Relaxed structures: WPO5

In WPO5, every P atom was replaced by As or Sb. Each began in the structure of WPO5, and the atoms and the lattice relaxed within its symmetry.

WAsO5 (Pnma), held on the lattice of WPO5, relaxed in PBEsol (VASP):
{"group": "Pnma", "cell": {"a": 11.227, "b": 5.324, "c": 6.642}, "sites": [["As", "4c", 0.1563, 0.75, 0.981], ["O", "4b", 0, 0, 0.5], ["O", "4c", 0.1059, 0.75, 0.2225], ["O", "4c", 0.1938, 0.25, 0.49], ["O", "8d", 0.1183, 0.019, 0.8655], ["W", "4c", 0.0544, 0.25, 0.6636]]}
